Relaxed structures: CdSnO3

The crystal structure of CdSnO3 was changed from C2/m to R-3 or Pnma. The composition was held, and the atoms and the lattice relaxed within each structure's symmetry.

CdSnO3 (C2/m), unstable to distortion according to a learned potential, relaxed in PBEsol (GPAW):
{"group": "C2/m", "cell": {"a": 13.888, "b": 3.277, "c": 6.295, "beta": 105.36}, "sites": [["Cd", "4i", 0.0821, 0, 0.7721], ["O", "4i", 0.0184, 0.5, 0.2752], ["O", "4i", 0.1719, 0, 0.115], ["O", "4i", 0.1816, 0, 0.5508], ["Sn", "4i", 0.1629, 0.5, 0.3076]]}
